Relaxed structures: Ge5Si3

One point defect at a time was put into Ge5Si3: Si vacancy (site 3 of 3); Ge vacancy (site 4 of 5). The perfect cell has 32 atoms. Its lattice was held, and the atoms relaxed.

A neutral Si vacancy (site 3 of 3) in Ge5Si3 (P3m1), 32-atom cell, relaxed in PBEsol (GPAW):
{"group": "P3m1", "cell": {"a": 7.887, "c": 12.93}, "sites": [["Ge", "1a", 0, 0, 0.6858], ["Ge", "1b", "1/3", "2/3", 0.4077], ["Ge", "1b", "1/3", "2/3", 0.9056], ["Ge", "1c", "2/3", "1/3", 0.1502], ["Ge", "1c", "2/3", "1/3", 0.3477], ["Ge", "3d", 0.0002, 0.5001, 0.6551], ["Ge", "3d", 0.1657, 0.3315, 0.1513], ["Ge", "3d", 0.1658, 0.3315, 0.3436], ["Ge", "3d", 0.3247, 0.1623, 0.8975], ["Ge", "3d", 0.3299, 0.1649, 0.414], ["Si", "1b", "1/3", "2/3", 0.0919], ["Si", "1b", "1/3", "2/3", 0.5933], ["Si", "3d", 0.0016, 0.5008, 0.842], ["Si", "3d", 0.3234, 0.1617, 0.602], ["Si", "3d", 0.3311, 0.1656, 0.0858]]}

A neutral Ge vacancy (site 4 of 5) in Ge5Si3 (P3m1), 32-atom cell, relaxed in PBEsol (GPAW):
{"group": "P3m1", "cell": {"a": 7.887, "c": 12.93}, "sites": [["Ge", "1a", 0, 0, 0.1496], ["Ge", "1b", "1/3", "2/3", 0.6493], ["Ge", "1c", "2/3", "1/3", 0.4078], ["Ge", "1c", "2/3", "1/3", 0.9074], ["Ge", "3d", 0.0086, 0.5043, 0.3517], ["Ge", "3d", 0.1417, 0.2834, 0.4], ["Ge", "3d", 0.1664, 0.3327, 0.9077], ["Ge", "3d", 0.3317, 0.1658, 0.6565], ["Ge", "3d", 0.5014, 0.0028, 0.1594], ["Si", "1b", "1/3", "2/3", 0.8413], ["Si", "1c", "2/3", "1/3", 0.0935], ["Si", "1c", "2/3", "1/3", 0.5944], ["Si", "3d", 0.1644, 0.3289, 0.5881], ["Si", "3d", 0.1689, 0.3377, 0.0964], ["Si", "3d", 0.333, 0.1665, 0.8445]]}
